Relaxed structures: RbKCa2Sb2

In RbKCa2Sb2, one Rb atom in 4 was replaced by Sr or Ba. All runs used one cell of 24 atoms, in which the atoms and the lattice relaxed.

Sr substituting for Rb in RbKCa2Sb2 (P4mm), 1 in 4, spin-polarized, relaxed in r2SCAN (VASP):
{"group": "I4mm", "cell": {"a": 10.562, "c": 16.942}, "sites": [["Ca", "8d", 0, 0.2412, 0.681], ["Ca", "8d", 0, 0.2521, 0.1843], ["K", "8c", 0.2477, 0.2477, 0.8653], ["Rb", "2a", 0, 0, 0.4906], ["Rb", "4b", 0, 0.5, 0.4985], ["Sb", "2a", 0, 0, 0.2805], ["Sb", "2a", 0, 0, 0.8062], ["Sb", "4b", 0, 0.5, 0.2816], ["Sb", "8c", 0.2433, 0.2433, 0.0779], ["Sr", "2a", 0, 0, 0.0118]]}

Sr substituting for Rb in RbKCa2Sb2 (P4mm), 1 in 4, spin-polarized, relaxed in PBEsol (GPAW) (doubtful):
{"group": "I4mm", "cell": {"a": 10.446, "c": 16.624}, "sites": [["Ca", "8d", 0, 0.2487, 0.6819], ["Ca", "8d", 0, 0.2489, 0.1841], ["K", "8c", 0.2486, 0.2486, 0.3648], ["Rb", "2a", 0, 0, 0.4966], ["Rb", "4b", 0, 0.5, 0.4987], ["Sb", "2a", 0, 0, 0.2864], ["Sb", "2a", 0, 0, 0.7969], ["Sb", "4b", 0, 0.5, 0.2832], ["Sb", "8c", 0.2452, 0.2452, 0.0773], ["Sr", "2a", 0, 0, 0.0072]]}

Sr substituting for Rb in RbKCa2Sb2 (P4mm), 1 in 4, spin-polarized, relaxed in LDA (SIESTA) (doubtful):
{"group": "I4mm", "cell": {"a": 10.246, "c": 16.383}, "sites": [["Ca", "8d", 0, 0.2486, 0.1843], ["Ca", "8d", 0, 0.2486, 0.6816], ["K", "8c", 0.2483, 0.2483, 0.364], ["Rb", "2a", 0, 0, 0.4987], ["Rb", "4b", 0, 0.5, 0.4994], ["Sb", "2a", 0, 0, 0.2886], ["Sb", "2a", 0, 0, 0.7974], ["Sb", "4b", 0, 0.5, 0.2849], ["Sb", "8c", 0.245, 0.245, 0.0757], ["Sr", "2a", 0, 0, 0.0075]]}

Ba substituting for Rb in RbKCa2Sb2 (P4mm), 1 in 4, spin-polarized, relaxed in r2SCAN (VASP):
{"group": "I4mm", "cell": {"a": 10.596, "c": 16.947}, "sites": [["Ba", "2a", 0, 0, 0.0035], ["Ca", "8d", 0, 0.2498, 0.6821], ["Ca", "8d", 0, 0.25, 0.1855], ["K", "8c", 0.2463, 0.2463, 0.3647], ["Rb", "2a", 0, 0, 0.497], ["Rb", "4b", 0, 0.5, 0.4985], ["Sb", "2a", 0, 0, 0.2853], ["Sb", "2a", 0, 0, 0.7907], ["Sb", "4b", 0, 0.5, 0.2831], ["Sb", "8c", 0.2448, 0.2448, 0.0785]]}

Ba substituting for Rb in RbKCa2Sb2 (P4mm), 1 in 4, spin-polarized, relaxed in PBEsol (GPAW):
{"group": "I4mm", "cell": {"a": 10.455, "c": 16.727}, "sites": [["Ba", "2a", 0, 0, 0.0047], ["Ca", "8d", 0, 0.2499, 0.682], ["Ca", "8d", 0, 0.2503, 0.1856], ["K", "8c", 0.247, 0.247, 0.3644], ["Rb", "2a", 0, 0, 0.497], ["Rb", "4b", 0, 0.5, 0.4989], ["Sb", "2a", 0, 0, 0.2856], ["Sb", "2a", 0, 0, 0.7914], ["Sb", "4b", 0, 0.5, 0.2843], ["Sb", "8c", 0.2447, 0.2447, 0.0776]]}

Ba substituting for Rb in RbKCa2Sb2 (P4mm), 1 in 4, spin-polarized, relaxed in LDA (SIESTA):
{"group": "I4mm", "cell": {"a": 10.276, "c": 16.456}, "sites": [["Ba", "2a", 0, 0, 0.0042], ["Ca", "8d", 0, 0.2504, 0.6819], ["Ca", "8d", 0, 0.2505, 0.1858], ["K", "8c", 0.247, 0.247, 0.3634], ["Rb", "2a", 0, 0, 0.4987], ["Rb", "4b", 0, 0.5, 0.4999], ["Sb", "2a", 0, 0, 0.287], ["Sb", "2a", 0, 0, 0.7913], ["Sb", "4b", 0, 0.5, 0.2861], ["Sb", "8c", 0.2448, 0.2448, 0.0763]]}
